Computed properties of KHf2PbO6 (C2/c)

This crystal was derived from NaTi2PbO6 (C2/c) by replacing Na by K, then replacing Ti by Hf.

Method
Structure relaxed by r2SCAN in the program VASP. Relaxed separately: the machine-learned potential MACE-MPA-0.

Computing times, on virtual CPUs of a shared Intel Xeon server
Method | k-points | One run
r2SCAN (VASP) | 5×5×6 | not given
r2SCAN (GPAW) | 5×5×6 | 42 min on 8 CPUs
mBEEF (VASP) | 5×5×6 | not given
MACE-MPA-0 | n/a | under 1 s on 1 CPU
One run is the wall time to compute the 20-atom cell from scratch, at fixed geometry with those k-points, plus any analysis of its bands, orbitals and charges, which differs between methods.

A machine-learned potential finds that this structure, once disturbed, distorts and gains at least 46 meV per atom. The density of states is a broadened average over interpolated bands, and can be 20% or more from the value at the Fermi level itself.

Structure
The crystal is monoclinic, C2/c (No. 15), with a = 12.244 Å, b = 9.761 Å, c = 6.033 Å, β = 104.9°. Its sites are O 8f (0.0985, 0.575, 0.138), 8f (0.1729, 0.283, 0.319), 8f (0.1680, 0.018, 0.062); K 4e (0, 0.168, 3/4); Hf 8f (0.2391, 0.100, 0.372); Pb 4e (0, 0.404, 1/4).

Stability
At 0 K, MACE-MPA-0 finds it unstable, with imaginary vibration at the zone centre (down to 166i cm⁻¹).

Properties
Property | r2SCAN | MACE-MPA-0
Formation energy (eV/atom) | −2.742 | −2.691
Volume per atom (Å³) | 17.42 | 18.07
Bulk modulus (GPa) | n/a | 44
Density of states within 0.4 eV of E_F (states/eV per atom) | 0.21 | n/a

It has no band gap in r2SCAN, and the states at the Fermi level are mainly O p and Pb s.